Relaxed structures: K2Zn6O7

Biaxial strain was applied to K2Zn6O7 in the (001) plane. Positive strain is tensile. The atoms and the rest of the lattice relaxed, so that the only stress is the imposed one.

K2Zn6O7 (P42/mnm), relaxed in PBEsol (VASP):
{"group": "P4_2/mnm", "cell": {"a": 10.832, "c": 3.319}, "sites": [["K", "4g", 0.141, 0.859, 0], ["O", "2b", 0, 0, 0.5], ["O", "4f", 0.1928, 0.1928, 0], ["O", "8i", 0.0038, 0.6886, 0.5], ["Zn", "4g", 0.1216, 0.1216, 0.5], ["Zn", "8i", 0.0873, 0.3485, 0]]}

K2Zn6O7 (P42/mnm), -0.8% biaxial strain in the (001) plane, relaxed in r2SCAN (VASP):
{"group": "P4_2/mnm", "cell": {"a": 10.759, "c": 3.355}, "sites": [["K", "4g", 0.1408, 0.8592, 0], ["O", "2b", 0, 0, 0.5], ["O", "4f", 0.1937, 0.1937, 0], ["O", "8i", 0.0008, 0.6881, 0.5], ["Zn", "4g", 0.1229, 0.1229, 0.5], ["Zn", "8i", 0.0883, 0.3494, 0]]}

K2Zn6O7 (P42/mnm), -0.8% biaxial strain in the (001) plane, relaxed in PBEsol (VASP):
{"group": "P4_2/mnm", "cell": {"a": 10.745, "c": 3.346}, "sites": [["K", "4g", 0.1404, 0.8596, 0], ["O", "2b", 0, 0, 0.5], ["O", "4f", 0.1933, 0.1933, 0], ["O", "8i", 0.0018, 0.6888, 0.5], ["Zn", "4g", 0.1225, 0.1225, 0.5], ["Zn", "8i", 0.0876, 0.3492, 0]]}

K2Zn6O7 (P42/mnm), -1.6% biaxial strain in the (001) plane, relaxed in r2SCAN (VASP):
{"group": "P4_2/mnm", "cell": {"a": 10.672, "c": 3.383}, "sites": [["K", "4g", 0.1404, 0.8596, 0], ["O", "2b", 0, 0, 0.5], ["O", "4f", 0.1941, 0.1941, 0], ["O", "8i", 0.0011, 0.3119, 0.5], ["Zn", "4g", 0.1238, 0.1238, 0.5], ["Zn", "8i", 0.0884, 0.35, 0]]}

K2Zn6O7 (P42/mnm), -1.6% biaxial strain in the (001) plane, relaxed in PBEsol (VASP):
{"group": "P4_2/mnm", "cell": {"a": 10.659, "c": 3.375}, "sites": [["K", "4g", 0.1398, 0.8602, 0], ["O", "2b", 0, 0, 0.5], ["O", "4f", 0.1938, 0.1938, 0], ["O", "8i", 0.0004, 0.3112, 0.5], ["Zn", "4g", 0.1234, 0.1234, 0.5], ["Zn", "8i", 0.088, 0.3499, 0]]}

K2Zn6O7 (P42/mnm), -2.4% biaxial strain in the (001) plane, relaxed in r2SCAN (VASP):
{"group": "P4_2/mnm", "cell": {"a": 10.586, "c": 3.412}, "sites": [["K", "4g", 0.14, 0.86, 0], ["O", "2b", 0, 0, 0.5], ["O", "4f", 0.1943, 0.1943, 0], ["O", "8i", 0.0028, 0.312, 0.5], ["Zn", "4g", 0.1246, 0.1246, 0.5], ["Zn", "8i", 0.0882, 0.3505, 0]]}

K2Zn6O7 (P42/mnm), -2.4% biaxial strain in the (001) plane, relaxed in PBEsol (VASP):
{"group": "P4_2/mnm", "cell": {"a": 10.572, "c": 3.405}, "sites": [["K", "4g", 0.1392, 0.8608, 0], ["O", "2b", 0, 0, 0.5], ["O", "4f", 0.1941, 0.1941, 0], ["O", "8i", 0.0027, 0.3113, 0.5], ["Zn", "4g", 0.1244, 0.1244, 0.5], ["Zn", "8i", 0.0882, 0.3508, 0]]}

K2Zn6O7 (P42/mnm), -2.4% biaxial strain in the (001) plane, other dimensions held, relaxed in r2SCAN (VASP):
{"group": "P4_2/mnm", "cell": {"a": 10.586, "c": 3.326}, "sites": [["K", "4g", 0.1414, 0.8586, 0], ["O", "2b", 0, 0, 0.5], ["O", "4f", 0.196, 0.196, 0], ["O", "8i", 0.0006, 0.6903, 0.5], ["Zn", "4g", 0.1238, 0.1238, 0.5], ["Zn", "8i", 0.0878, 0.3501, 0]]}

K2Zn6O7 (P42/mnm), -2.4% biaxial strain in the (001) plane, other dimensions held, relaxed in PBEsol (VASP):
{"group": "P4_2/mnm", "cell": {"a": 10.572, "c": 3.319}, "sites": [["K", "4g", 0.1408, 0.8592, 0], ["O", "2b", 0, 0, 0.5], ["O", "4f", 0.196, 0.196, 0], ["O", "8i", 0.0006, 0.6911, 0.5], ["Zn", "4g", 0.1236, 0.1236, 0.5], ["Zn", "8i", 0.088, 0.3504, 0]]}
